Relaxed structures: CdSe

The amount of Be in CdSe was varied, by putting it in place of one Cd atom in cells of 36, 16 and 8 atoms. In each cell the atoms and the lattice relaxed.

CdSe (P63mc), relaxed in WC (ABINIT):
{"group": "P6_3mc", "cell": {"a": 4.307, "c": 7.027}, "sites": [["Cd", "2b", "1/3", "2/3", 0.9995], ["Se", "2b", "1/3", "2/3", 0.6237]]}

Be substituting for Cd in CdSe (P63mc), 5.56% Be, relaxed in HSE06 (VASP):
{"group": "R3m", "cell": {"a": 12.915, "c": 21.091}, "sites": [["Be", "3a", 0, 0, 0.7791], ["Cd", "3a", 0, 0, 0.1095], ["Cd", "3a", 0, 0, 0.4435], ["Cd", "9b", 0.1086, 0.2172, 0.6167], ["Cd", "9b", 0.1086, 0.2172, 0.9414], ["Cd", "9b", 0.1109, 0.5554, 0.9434], ["Cd", "18c", 0.0002, 0.3282, 0.7779], ["Se", "3a", 0, 0, 0.235], ["Se", "3a", 0, 0, 0.5687], ["Se", "3a", 0, 0, 0.8881], ["Se", "9b", 0.0973, 0.1946, 0.7431], ["Se", "9b", 0.1098, 0.5549, 0.735], ["Se", "9b", 0.1106, 0.5553, 0.0688], ["Se", "18c", 0.001, 0.3366, 0.2374]]}

Be substituting for Cd in CdSe (P63mc), 5.56% Be, relaxed in PBEsol (VASP):
{"group": "R3m", "cell": {"a": 12.798, "c": 20.922}, "sites": [["Be", "3a", 0, 0, 0.7792], ["Cd", "3a", 0, 0, 0.1093], ["Cd", "3a", 0, 0, 0.4433], ["Cd", "9b", 0.1085, 0.2171, 0.9417], ["Cd", "9b", 0.1086, 0.2172, 0.617], ["Cd", "9b", 0.1109, 0.5554, 0.9433], ["Cd", "18c", 0.0005, 0.3284, 0.7779], ["Se", "3a", 0, 0, 0.2347], ["Se", "3a", 0, 0, 0.5685], ["Se", "3a", 0, 0, 0.8883], ["Se", "9b", 0.0975, 0.195, 0.7431], ["Se", "9b", 0.1095, 0.5547, 0.735], ["Se", "9b", 0.1105, 0.5552, 0.0686], ["Se", "18c", 0.0011, 0.3367, 0.2374]]}

Be substituting for Cd in CdSe (P63mc), 5.56% Be, relaxed in r2SCAN (VASP):
{"group": "R3m", "cell": {"a": 12.903, "c": 21.078}, "sites": [["Be", "3a", 0, 0, 0.7792], ["Cd", "3a", 0, 0, 0.1096], ["Cd", "3a", 0, 0, 0.4434], ["Cd", "9b", 0.1085, 0.2171, 0.9415], ["Cd", "9b", 0.1086, 0.2173, 0.6167], ["Cd", "9b", 0.1108, 0.5554, 0.9435], ["Cd", "18c", 0.0005, 0.3284, 0.7779], ["Se", "3a", 0, 0, 0.2351], ["Se", "3a", 0, 0, 0.5685], ["Se", "3a", 0, 0, 0.8882], ["Se", "9b", 0.0975, 0.1949, 0.743], ["Se", "9b", 0.1097, 0.5549, 0.735], ["Se", "9b", 0.1105, 0.5552, 0.0688], ["Se", "18c", 0.001, 0.3366, 0.2374]]}

Be substituting for Cd in CdSe (P63mc), 12.5% Be, relaxed in HSE06 (VASP):
16
Lattice="2.1099 -3.6856 -6.9614 -2.1368 3.67 -6.9614 4.2595 7.3629 0.0165" pbc="T T T"
Se 0.027 2.468 -11.608
Se 2.122 6.062 -11.258
Cd 2.055 1.195 -10.397
Cd 4.281 4.923 -10.248
Se 2.139 8.59 -7.949
Se 2.109 0.964 -7.731
Se -0.234 5.023 -7.731
Se 4.464 5.029 -7.606
Cd -0.013 2.444 -6.994
Be 2.124 -1.225 -6.943
Cd 4.254 2.406 -6.949
Cd 2.088 6.159 -6.949
Se -0.02 2.44 -4.372
Se 2.078 6.17 -4.297
Cd 4.297 4.933 -3.647
Cd 2.076 1.19 -3.436

Be substituting for Cd in CdSe (P63mc), 12.5% Be, relaxed in PBEsol (VASP):
16
Lattice="2.0897 -3.652 -6.9094 -2.1179 3.6357 -6.9094 4.223 7.2967 0.0173" pbc="T T T"
Se 0.032 2.448 -11.518
Se 2.103 6 -11.176
Cd 2.033 1.183 -10.311
Cd 4.241 4.878 -10.156
Se 2.122 8.513 -7.905
Se 2.092 0.959 -7.672
Se -0.228 4.976 -7.672
Se 4.421 4.982 -7.537
Be 2.107 -1.213 -6.891
Cd -0.012 2.422 -6.946
Cd 4.218 2.382 -6.897
Cd 2.069 6.106 -6.897
Se -0.023 2.416 -4.342
Se 2.054 6.117 -4.266
Cd 4.259 4.888 -3.634
Cd 2.055 1.177 -3.401

Be substituting for Cd in CdSe (P63mc), 12.5% Be, relaxed in r2SCAN (VASP):
16
Lattice="2.1053 -3.6827 -6.9608 -2.1366 3.6646 -6.9608 4.2571 7.3561 0.0192" pbc="T T T"
Se 0.025 2.464 -11.604
Se 2.116 6.05 -11.257
Cd 2.046 1.192 -10.39
Cd 4.273 4.916 -10.238
Se 2.139 8.583 -7.953
Se 2.108 0.965 -7.729
Se -0.231 5.017 -7.729
Se 4.457 5.023 -7.599
Cd -0.01 2.443 -6.995
Be 2.122 -1.224 -6.939
Cd 4.25 2.403 -6.948
Cd 2.085 6.152 -6.948
Se -0.023 2.436 -4.373
Se 2.071 6.164 -4.296
Cd 4.291 4.926 -3.65
Cd 2.071 1.185 -3.43

Be substituting for Cd in CdSe (P63mc), 25% Be, relaxed in HSE06 (VASP):
8
Lattice="2.0777 3.5986 0 2.0777 -3.5986 0 0 0 -13.8901" pbc="T T T"
Cd 2.078 -1.2 -13.848
Se 2.078 -1.2 -11.221
Cd 2.078 1.2 -10.157
Se 2.078 1.2 -7.516
Be 2.078 -1.2 -6.892
Se 2.078 -1.2 -4.689
Cd 2.078 1.2 -3.643
Se 2.078 1.2 -1.016

Be substituting for Cd in CdSe (P63mc), 25% Be, relaxed in PBEsol (VASP):
8
Lattice="2.0587 3.5657 0 2.0587 -3.5657 0 0 0 -13.8028" pbc="T T T"
Cd 2.059 -1.189 -13.755
Se 2.059 -1.189 -11.151
Cd 2.059 1.189 -10.087
Se 2.059 1.189 -7.468
Be 2.059 -1.189 -6.868
Se 2.059 -1.189 -4.662
Cd 2.059 1.189 -3.611
Se 2.059 1.189 -1.009

Be substituting for Cd in CdSe (P63mc), 25% Be, relaxed in r2SCAN (VASP):
8
Lattice="2.0746 3.5933 0 2.0746 -3.5933 0 0 0 -13.913" pbc="T T T"
Cd 2.075 -1.198 -13.867
Se 2.075 -1.198 -11.245
Cd 2.075 1.198 -10.172
Se 2.075 1.198 -7.534
Be 2.075 -1.198 -6.904
Se 2.075 -1.198 -4.698
Cd 2.075 1.198 -3.641
Se 2.075 1.198 -1.02

Be substituting for Cd in CdSe (P63mc), 25% Be, relaxed in WC (ABINIT):
8
Lattice="2.0579 3.5644 0 2.0579 -3.5644 0 0 0 -13.7963" pbc="T T T"
Cd 2.058 -1.188 -13.748
Se 2.058 -1.188 -11.147
Cd 2.058 1.188 -10.084
Se 2.058 1.188 -7.466
Be 2.058 -1.188 -6.864
Se 2.058 -1.188 -4.659
Cd 2.058 1.188 -3.609
Se 2.058 1.188 -1.008
